Relaxed structures: Zr3AlN2

In Zr3AlN2, one Zr atom in 24 (6-fold site) was replaced by Nb, Sn or Hf. All runs used one cell of 48 atoms, in which the atoms and the lattice relaxed.

Zr3AlN2 (P63/mmc), relaxed in optPBE-vdW (VASP):
{"group": "P6_3/mmc", "cell": {"a": 3.247, "c": 19.849}, "sites": [["Al", "2b", 0, 0, 0.25], ["N", "4f", "1/3", "2/3", 0.0666], ["Zr", "2a", 0, 0, 0], ["Zr", "4f", "1/3", "2/3", 0.6337]]}

Nb substituting for Zr (6-fold site) in Zr3AlN2 (P63/mmc), 1 in 24, relaxed in r2SCAN (our DFT code):
{"group": "P-3m1", "cell": {"a": 6.438, "c": 19.811}, "sites": [["Al", "2c", 0, 0, 0.2495], ["Al", "6i", 0.0002, 0.5001, 0.2495], ["N", "2d", "1/3", "2/3", 0.0657], ["N", "2d", "1/3", "2/3", 0.4339], ["N", "6i", 0.1648, 0.3295, 0.9349], ["N", "6i", 0.1666, 0.3333, 0.5661], ["Nb", "1a", 0, 0, 0], ["Zr", "1b", 0, 0, 0.5], ["Zr", "2d", "1/3", "2/3", 0.6338], ["Zr", "2d", "1/3", "2/3", 0.8675], ["Zr", "3e", 0, 0.5, 0], ["Zr", "3f", 0, 0.5, 0.5], ["Zr", "6i", 0.166, 0.3319, 0.1326], ["Zr", "6i", 0.1667, 0.3334, 0.3661]]}

Nb substituting for Zr (6-fold site) in Zr3AlN2 (P63/mmc), 1 in 24, relaxed in PBEsol (our DFT code):
{"group": "P-3m1", "cell": {"a": 6.4, "c": 19.652}, "sites": [["Al", "2c", 0, 0, 0.2495], ["Al", "6i", 0.0004, 0.5002, 0.7505], ["N", "2d", "1/3", "2/3", 0.0667], ["N", "2d", "1/3", "2/3", 0.4329], ["N", "6i", 0.1645, 0.3291, 0.9341], ["N", "6i", 0.1666, 0.3332, 0.5671], ["Nb", "1a", 0, 0, 0], ["Zr", "1b", 0, 0, 0.5], ["Zr", "2d", "1/3", "2/3", 0.6328], ["Zr", "2d", "1/3", "2/3", 0.8686], ["Zr", "3e", 0, 0.5, 0], ["Zr", "3f", 0, 0.5, 0.5], ["Zr", "6i", 0.1661, 0.3322, 0.1318], ["Zr", "6i", 0.1667, 0.3334, 0.367]]}

Nb substituting for Zr (6-fold site) in Zr3AlN2 (P63/mmc), 1 in 24, relaxed in optPBE-vdW (VASP):
{"group": "P-3m1", "cell": {"a": 6.479, "c": 19.848}, "sites": [["Al", "2c", 0, 0, 0.2495], ["Al", "6i", 0.0003, 0.5001, 0.2495], ["N", "2d", "1/3", "2/3", 0.0663], ["N", "2d", "1/3", "2/3", 0.4333], ["N", "6i", 0.1649, 0.3297, 0.9343], ["N", "6i", 0.1666, 0.3333, 0.5667], ["Nb", "1a", 0, 0, 0], ["Zr", "1b", 0, 0, 0.5], ["Zr", "2d", "1/3", "2/3", 0.634], ["Zr", "2d", "1/3", "2/3", 0.8674], ["Zr", "3e", 0, 0.5, 0], ["Zr", "3f", 0, 0.5, 0.5], ["Zr", "6i", 0.166, 0.332, 0.1327], ["Zr", "6i", 0.1667, 0.3334, 0.3659]]}

Nb substituting for Zr (6-fold site) in Zr3AlN2 (P63/mmc), 1 in 24, relaxed in HSE06 (our DFT code):
{"group": "P-3m1", "cell": {"a": 6.414, "c": 19.708}, "sites": [["Al", "2c", 0, 0, 0.2495], ["Al", "6i", 0.0002, 0.5001, 0.2495], ["N", "2d", "1/3", "2/3", 0.0655], ["N", "2d", "1/3", "2/3", 0.434], ["N", "6i", 0.1647, 0.3295, 0.9351], ["N", "6i", 0.1666, 0.3332, 0.566], ["Nb", "1a", 0, 0, 0], ["Zr", "1b", 0, 0, 0.5], ["Zr", "2d", "1/3", "2/3", 0.6335], ["Zr", "2d", "1/3", "2/3", 0.8678], ["Zr", "3e", 0, 0.5, 0], ["Zr", "3f", 0, 0.5, 0.5], ["Zr", "6i", 0.1659, 0.3318, 0.1323], ["Zr", "6i", 0.1667, 0.3334, 0.3663]]}

Sn substituting for Zr (6-fold site) in Zr3AlN2 (P63/mmc), 1 in 24, relaxed in r2SCAN (our DFT code) (doubtful: the cell's symmetry or starting geometry may have kept it from a lower structure):
{"group": "P-3m1", "cell": {"a": 6.509, "c": 19.773}, "sites": [["Al", "2c", 0, 0, 0.25], ["Al", "6i", 0.0127, 0.5064, 0.251], ["N", "2d", "1/3", "2/3", 0.0655], ["N", "2d", "1/3", "2/3", 0.4343], ["N", "6i", 0.1672, 0.3344, 0.5659], ["N", "6i", 0.1784, 0.3568, 0.9274], ["Sn", "1a", 0, 0, 0], ["Zr", "1b", 0, 0, 0.5], ["Zr", "2d", "1/3", "2/3", 0.6345], ["Zr", "2d", "1/3", "2/3", 0.8608], ["Zr", "3e", 0, 0.5, 0], ["Zr", "3f", 0, 0.5, 0.5], ["Zr", "6i", 0.1664, 0.3328, 0.1324], ["Zr", "6i", 0.1664, 0.3328, 0.3676]]}

Sn substituting for Zr (6-fold site) in Zr3AlN2 (P63/mmc), 1 in 24, relaxed in PBEsol (our DFT code) (doubtful: the cell's symmetry or starting geometry may have kept it from a lower structure):
{"group": "P-3m1", "cell": {"a": 6.473, "c": 19.605}, "sites": [["Al", "2c", 0, 0, 0.25], ["Al", "6i", 0.0133, 0.5067, 0.2511], ["N", "2d", "1/3", "2/3", 0.0661], ["N", "2d", "1/3", "2/3", 0.4334], ["N", "6i", 0.1674, 0.3348, 0.567], ["N", "6i", 0.1787, 0.3573, 0.9264], ["Sn", "1a", 0, 0, 0], ["Zr", "1b", 0, 0, 0.5], ["Zr", "2d", "1/3", "2/3", 0.6335], ["Zr", "2d", "1/3", "2/3", 0.861], ["Zr", "3e", 0, 0.5, 0], ["Zr", "3f", 0, 0.5, 0.5], ["Zr", "6i", 0.1664, 0.3328, 0.3687], ["Zr", "6i", 0.1664, 0.3329, 0.1314]]}

Sn substituting for Zr (6-fold site) in Zr3AlN2 (P63/mmc), 1 in 24, relaxed in optPBE-vdW (VASP) (doubtful: the cell's symmetry or starting geometry may have kept it from a lower structure):
{"group": "P-3m1", "cell": {"a": 6.552, "c": 19.807}, "sites": [["Al", "2c", 0, 0, 0.2502], ["Al", "6i", 0.0132, 0.5066, 0.2511], ["N", "2d", "1/3", "2/3", 0.066], ["N", "2d", "1/3", "2/3", 0.4337], ["N", "6i", 0.1673, 0.3347, 0.5666], ["N", "6i", 0.1786, 0.3572, 0.9263], ["Sn", "1a", 0, 0, 0], ["Zr", "1b", 0, 0, 0.5], ["Zr", "2d", "1/3", "2/3", 0.6346], ["Zr", "2d", "1/3", "2/3", 0.8602], ["Zr", "3e", 0, 0.5, 0], ["Zr", "3f", 0, 0.5, 0.5], ["Zr", "6i", 0.1664, 0.3327, 0.3676], ["Zr", "6i", 0.1665, 0.3329, 0.1327]]}

Sn substituting for Zr (6-fold site) in Zr3AlN2 (P63/mmc), 1 in 24, relaxed in HSE06 (our DFT code) (doubtful: the cell's symmetry or starting geometry may have kept it from a lower structure):
{"group": "P-3m1", "cell": {"a": 6.485, "c": 19.686}, "sites": [["Al", "2c", 0, 0, 0.2501], ["Al", "6i", 0.0108, 0.5054, 0.251], ["N", "2d", "1/3", "2/3", 0.0655], ["N", "2d", "1/3", "2/3", 0.4344], ["N", "6i", 0.1671, 0.3342, 0.5658], ["N", "6i", 0.1786, 0.3572, 0.9272], ["Sn", "1a", 0, 0, 0], ["Zr", "1b", 0, 0, 0.5], ["Zr", "2d", "1/3", "2/3", 0.6342], ["Zr", "2d", "1/3", "2/3", 0.8611], ["Zr", "3e", 0, 0.5, 0], ["Zr", "3f", 0, 0.5, 0.5], ["Zr", "6i", 0.1664, 0.3328, 0.3679], ["Zr", "6i", 0.1664, 0.3328, 0.1321]]}

Hf substituting for Zr (6-fold site) in Zr3AlN2 (P63/mmc), 1 in 24, relaxed in r2SCAN (our DFT code):
{"group": "P-3m1", "cell": {"a": 6.45, "c": 19.808}, "sites": [["Al", "2c", 0, 0, 0.2499], ["Al", "6i", 0.0015, 0.5008, 0.7501], ["Hf", "1a", 0, 0, 0], ["N", "2d", "1/3", "2/3", 0.066], ["N", "2d", "1/3", "2/3", 0.434], ["N", "6i", 0.1646, 0.3292, 0.935], ["N", "6i", 0.1666, 0.3332, 0.566], ["Zr", "1b", 0, 0, 0.5], ["Zr", "2d", "1/3", "2/3", 0.6336], ["Zr", "2d", "1/3", "2/3", 0.8667], ["Zr", "3e", 0, 0.5, 0], ["Zr", "3f", 0, 0.5, 0.5], ["Zr", "6i", 0.1667, 0.3334, 0.3663], ["Zr", "6i", 0.1669, 0.3339, 0.1337]]}

Hf substituting for Zr (6-fold site) in Zr3AlN2 (P63/mmc), 1 in 24, relaxed in PBEsol (our DFT code):
{"group": "P-3m1", "cell": {"a": 6.411, "c": 19.653}, "sites": [["Al", "2c", 0, 0, 0.2499], ["Al", "6i", 0.0013, 0.5007, 0.7502], ["Hf", "1a", 0, 0, 0], ["N", "2d", "1/3", "2/3", 0.0669], ["N", "2d", "1/3", "2/3", 0.433], ["N", "6i", 0.1648, 0.3297, 0.9339], ["N", "6i", 0.1666, 0.3332, 0.567], ["Zr", "1b", 0, 0, 0.5], ["Zr", "2d", "1/3", "2/3", 0.6327], ["Zr", "2d", "1/3", "2/3", 0.8678], ["Zr", "3e", 0, 0.5, 0], ["Zr", "3f", 0, 0.5, 0.5], ["Zr", "6i", 0.1667, 0.3334, 0.3672], ["Zr", "6i", 0.1669, 0.3338, 0.1327]]}

Hf substituting for Zr (6-fold site) in Zr3AlN2 (P63/mmc), 1 in 24, relaxed in optPBE-vdW (VASP):
{"group": "P-3m1", "cell": {"a": 6.489, "c": 19.848}, "sites": [["Al", "2c", 0, 0, 0.2499], ["Al", "6i", 0.0018, 0.5009, 0.7502], ["Hf", "1a", 0, 0, 0], ["N", "2d", "1/3", "2/3", 0.0666], ["N", "2d", "1/3", "2/3", 0.4333], ["N", "6i", 0.1644, 0.3288, 0.9345], ["N", "6i", 0.1666, 0.3332, 0.5666], ["Zr", "1b", 0, 0, 0.5], ["Zr", "2d", "1/3", "2/3", 0.6337], ["Zr", "2d", "1/3", "2/3", 0.8667], ["Zr", "3e", 0, 0.5, 0], ["Zr", "3f", 0, 0.5, 0.5], ["Zr", "6i", 0.1667, 0.3334, 0.3661], ["Zr", "6i", 0.1669, 0.3339, 0.1338]]}

Hf substituting for Zr (6-fold site) in Zr3AlN2 (P63/mmc), 1 in 24, relaxed in HSE06 (our DFT code):
{"group": "P-3m1", "cell": {"a": 6.426, "c": 19.714}, "sites": [["Al", "2c", 0, 0, 0.25], ["Al", "6i", 0.0011, 0.5005, 0.7501], ["Hf", "1a", 0, 0, 0], ["N", "2d", "1/3", "2/3", 0.0659], ["N", "2d", "1/3", "2/3", 0.4341], ["N", "6i", 0.1651, 0.3301, 0.9348], ["N", "6i", 0.1666, 0.3332, 0.5659], ["Zr", "1b", 0, 0, 0.5], ["Zr", "2d", "1/3", "2/3", 0.6334], ["Zr", "2d", "1/3", "2/3", 0.8668], ["Zr", "3e", 0, 0.5, 0], ["Zr", "3f", 0, 0.5, 0.5], ["Zr", "6i", 0.1667, 0.3334, 0.3665], ["Zr", "6i", 0.1669, 0.3339, 0.1335]]}
